Crystal record: Nb5Ir (Cmmm)

Nb5Ir was built from V5Ir (Cmmm) by replacing V by Nb.

Our DFT code relaxed the cell in r2SCAN, with our DFT code's soft PAW datasets, plane waves to 500 eV, Gaussian smearing of 0.1 eV. A copy was also relaxed with the hybrid HSE06 (our DFT code), PBEsol (our DFT code) and the machine-learned potential SevenNet-l3i5.

Computing times, on virtual CPUs of a shared AMD EPYC server
Method | k-points | One run
r2SCAN (our DFT code) | 9×9×12 | 67 s on 1 CPU
PBEsol (our DFT code) | 9×9×12 | 41 s on 1 CPU
r2SCAN-L (VASP) | 9×9×12 | not given
r2SCAN+SOC (our DFT code) | 9×9×12 | 1.9 min on 2 CPUs
HSE06 (our DFT code) | 7×7×10 | 95 s on 6 CPUs
SevenNet-l3i5 | n/a | under 1 s on 1 CPU
One run is the wall time to compute the 6-atom cell from scratch, at fixed geometry with those k-points, plus any analysis of its bands, orbitals and charges, which differs between methods.

HSE06 tends to make a metal's bands too wide and its moments too large, so a GGA is often nearer to measurement. The density of states is a broadened average over interpolated bands, and can be 20% or more from the value at the Fermi level itself.

Property | Method and value
Formation energy (eV/atom) | r2SCAN gives −0.274, HSE06 gives −0.310, PBEsol gives −0.243, SevenNet-l3i5 gives −0.187
Volume per atom (Å³) | r2SCAN gives 17.22, HSE06 gives 17.00, PBEsol gives 16.81, SevenNet-l3i5 gives 17.70
Bulk modulus (GPa) | PBEsol gives 215, SevenNet-l3i5 gives 203
Density of states at E_F (states/eV per atom) | r2SCAN gives 0.70, HSE06 gives 0.56, PBEsol gives 0.73
Shear modulus (GPa) | PBEsol gives 75, SevenNet-l3i5 gives 30
Debye temperature from elasticity (K) | PBEsol gives 343, SevenNet-l3i5 gives 222

It has no band gap in r2SCAN, and the states at the Fermi level are mainly Nb d. It has none in HSE06 either.

At 0 K, r2SCAN finds no imaginary vibration at the zone centre, though SevenNet-l3i5 finds it unstable, with imaginary vibration in a supercell of 24 atoms (down to 29i cm⁻¹).

{"space_group": "Cmmm (No. 65)", "abc_angstrom": [4.607, 13.709, 3.272], "angles": [90, 90, 90], "sites": [["Nb", "2a", 0, 0, 0], ["Nb", "4i", 0, 0.3357, 0], ["Nb", "4j", 0, 0.1643, 0.5], ["Ir", "2c", 0, 0.5, 0.5]]}